Relaxed structures: KLaTi2O6

Biaxial strain was applied to KLaTi2O6 in the (001) plane. Positive strain is tensile. The atoms and the rest of the lattice relaxed, so that the only stress is the imposed one.

KLaTi2O6 (P4/mmm), -2.4% biaxial strain in the (001) plane, relaxed in PBEsol (VASP):
{"group": "P4/mmm", "cell": {"a": 3.793, "c": 7.955}, "sites": [["K", "1b", 0, 0, 0.5], ["La", "1a", 0, 0, 0], ["O", "1c", 0.5, 0.5, 0], ["O", "1d", 0.5, 0.5, 0.5], ["O", "4i", 0, 0.5, 0.2296], ["Ti", "2h", 0.5, 0.5, 0.2598]]}

KLaTi2O6 (P4/mmm), -1.2% biaxial strain in the (001) plane, relaxed in PBEsol (VASP):
{"group": "P4/mmm", "cell": {"a": 3.84, "c": 7.875}, "sites": [["K", "1b", 0, 0, 0.5], ["La", "1a", 0, 0, 0], ["O", "1c", 0.5, 0.5, 0], ["O", "1d", 0.5, 0.5, 0.5], ["O", "4i", 0, 0.5, 0.2292], ["Ti", "2h", 0.5, 0.5, 0.2578]]}

KLaTi2O6 (P4/mmm), +1.2% biaxial strain in the (001) plane, relaxed in PBEsol (VASP):
{"group": "P4/mmm", "cell": {"a": 3.933, "c": 7.743}, "sites": [["K", "1b", 0, 0, 0.5], ["La", "1a", 0, 0, 0], ["O", "1c", 0.5, 0.5, 0], ["O", "1d", 0.5, 0.5, 0.5], ["O", "4i", 0, 0.5, 0.2279], ["Ti", "2h", 0.5, 0.5, 0.2547]]}

KLaTi2O6 (P4/mmm), +2.4% biaxial strain in the (001) plane, relaxed in PBEsol (VASP):
{"group": "P4/mmm", "cell": {"a": 3.98, "c": 7.688}, "sites": [["K", "1b", 0, 0, 0.5], ["La", "1a", 0, 0, 0], ["O", "1c", 0.5, 0.5, 0], ["O", "1d", 0.5, 0.5, 0.5], ["O", "4i", 0, 0.5, 0.227], ["Ti", "2h", 0.5, 0.5, 0.2535]]}

KLaTi2O6 (P4/mmm), +2.4% biaxial strain in the (001) plane, other dimensions held, relaxed in PBEsol (VASP):
{"group": "P4/mmm", "cell": {"a": 3.98, "c": 7.805}, "sites": [["K", "1b", 0, 0, 0.5], ["La", "1a", 0, 0, 0], ["O", "1c", 0.5, 0.5, 0], ["O", "1d", 0.5, 0.5, 0.5], ["O", "4i", 0, 0.5, 0.2268], ["Ti", "2h", 0.5, 0.5, 0.2539]]}
